Relaxed structures: Li2S

One point defect at a time was put into strained Li2S: Li vacancy; Li-on-S antisite; S interstitial. The perfect cell has 24 atoms. Its lattice was held, and the atoms relaxed.

A neutral Li vacancy in Li2S (Immm), under +3.6% of biaxial strain in the (110) plane, 24-atom cell, spin-polarized, relaxed in PBE (GPAW):
23
Lattice="0 0 7.9871 -4.1767 -5.9067 3.9936 4.1767 -5.9067 3.9936" pbc="T T T"
S 0 -0.039 0.04
S -2.005 -2.886 1.997
S 2.005 -2.886 1.997
Li 0 -1.518 1.997
Li -2.195 -4.435 3.889
Li 2.195 -4.435 3.889
S 0 -0.039 3.953
Li 0 -7.567 5.99
Li 0 -4.436 5.99
Li 0 -1.449 5.99
Li -2.101 -7.347 7.978
Li 2.101 -7.347 7.978
S 0 -5.913 7.993
Li -2.195 -4.435 8.091
Li 2.195 -4.435 8.091
Li 0 -10.329 9.984
S -2.08 -8.866 9.984
S 2.08 -8.866 9.984
Li 0 -7.402 9.984
Li 0 -4.382 9.984
Li -2.101 -7.347 11.99
Li 2.101 -7.347 11.99
S 0 -5.913 11.974

A neutral Li-on-S antisite in Li2S (Immm), under +3.6% of biaxial strain in the (110) plane, 24-atom cell, spin-polarized, relaxed in PBE (GPAW):
{"group": "Immm", "cell": {"a": 7.987, "b": 8.353, "c": 11.813}, "sites": [["Li", "2a", 0, 0, 0], ["Li", "8l", 0, 0.2464, 0.3776], ["Li", "8l", 0, 0.2667, 0.1311], ["Li", "8m", 0.2344, 0.5, 0.3624], ["Li", "8m", 0.2467, 0, 0.3768], ["S", "2b", 0, 0.5, 0.5], ["S", "2c", 0, 0, 0.5], ["S", "2d", 0, 0.5, 0], ["S", "8k", 0.25, 0.25, 0.25]]}

A neutral S interstitial in Li2S (Immm), under +3.6% of biaxial strain in the (110) plane, 24-atom cell, relaxed in PBE (GPAW):
{"group": "Immm", "cell": {"a": 7.987, "b": 8.353, "c": 11.813}, "sites": [["Li", "8l", 0, 0.2091, 0.1506], ["Li", "8l", 0, 0.2442, 0.3804], ["Li", "8m", 0.2329, 0.5, 0.1217], ["Li", "8m", 0.2397, 0.5, 0.3754], ["S", "2a", 0, 0, 0], ["S", "2b", 0, 0.5, 0.5], ["S", "2c", 0, 0, 0.5], ["S", "4g", 0, 0.3736, 0], ["S", "8k", 0.25, 0.25, 0.25]]}
